Crystal record: SiZr2NbO8 (P-4m2)

SiZr2NbO8 was derived from HfZr2TiO8 (P-4m2; itself made from HfO2 by substitution) by replacing Ti by Nb, then replacing Hf by Si.

We optimised the atoms and lattice with plane-wave PBEsol in VASP, keeping the symmetry. For comparison we relaxed it with the machine-learned potential MACE-MPA-0.

Computing times, on virtual CPUs of a shared server
Method | k-points | One run
PBEsol (VASP) | 8×8×3 | 2.2 min on 2 CPUs
LAK (VASP) | 8×8×3 | 4.9 min on 4 CPUs
MACE-MPA-0 | n/a | under 1 s on 1 CPU
One run is the wall time to compute the 12-atom cell from scratch, at fixed geometry with those k-points, plus any analysis of its bands, orbitals and charges, which differs between methods.

A machine-learned potential finds that this structure, once disturbed, distorts and gains at least 186 meV per atom. The density of states is a broadened average over interpolated bands, and can be 20% or more from the value at the Fermi level itself.

data_SiZr2NbO8
_symmetry_space_group_name_H-M 'P-4m2'
_symmetry_Int_Tables_number 115
_cell_length_a 3.476
_cell_length_b 3.476
_cell_length_c 10.393
_cell_angle_alpha 90
_cell_angle_beta 90
_cell_angle_gamma 90
loop_
_atom_site_label
_atom_site_fract_x
_atom_site_fract_y
_atom_site_fract_z
O1 0 0.5 0.0776
O2 0.5 0 0.154
O3 0.5 0 0.4092
O4 0 0.5 0.3493
Nb1 0.5 0.5 0.5
Zr1 0 0 0.2453
Si1 0.5 0.5 0

Property | Method and value
Formation energy (eV/atom) | PBEsol gives −2.825, MACE-MPA-0 gives −2.830
Volume per atom (Å³) | PBEsol gives 10.46, MACE-MPA-0 gives 10.95
Density of states within 0.4 eV of E_F (states/eV per atom) | PBEsol gives 0.22

It has no band gap in PBEsol, and the states at the Fermi level are mainly Nb d.

At 0 K, MACE-MPA-0 finds it unstable, with imaginary vibration at the zone centre (down to 179i cm⁻¹).